Computed properties of CsAlH4 (I-4m2)

CsAlH4 was modelled from RbAlH4 (I-4m2; itself a randomly generated crystal) by replacing Rb by Cs.

Structure relaxed by PBE in the program GPAW. Also run on that structure: the hybrid HSE06@PBE (GPAW) and rSCAN (VASP). Relaxed separately: the machine-learned potential MACE-MPA-0.

Computing times, on virtual CPUs of a shared server
Method | k-points | One run
PBE (GPAW) | 7×7×7 | 33 s on 2 CPUs
rSCAN (VASP) | 7×7×7 | not given
HSE06@PBE (GPAW) | 4×4×4 | 45 s on 2 CPUs
MACE-MPA-0 | n/a | under 1 s on 1 CPU
One run is the wall time to compute the 6-atom cell from scratch, at fixed geometry with those k-points, plus any analysis of its bands, orbitals and charges, which differs between methods.

A machine-learned potential finds that this structure, once disturbed, distorts and gains at least 19 meV per atom.

The crystal is tetragonal (I-4m2). Its primitive cell in extended XYZ format, in Å:
6
Lattice="-3.6377 3.6377 2.3271 3.6377 -3.6377 2.3271 3.6377 3.6377 -2.3271" pbc="T T T"
H 3.638 2.285 -0.927
H 2.285 3.638 0.927
H 0 1.352 1.4
H 1.352 0 3.254
Al 0 0 2.327
Cs 3.638 0 1.164

Band gap (eV): PBE gives 4.51, HSE06@PBE gives 5.59, rSCAN gives 4.97
Formation energy (eV/atom): PBE gives −0.186, MACE-MPA-0 gives −0.249
Volume per atom (Å³): PBE gives 20.53, MACE-MPA-0 gives 18.80
Harmonic-mean electron mass (m_e): PBE gives 0.480
Harmonic-mean hole mass (m_e): PBE gives 1.43

In PBE the gap is direct; the valence edge is mainly H s.

A sample of this composition has been made, with a cell that fits Pnma (quoted by Suárez-Alcántara et al., 2019).

At 0 K, MACE-MPA-0 finds it unstable against strain.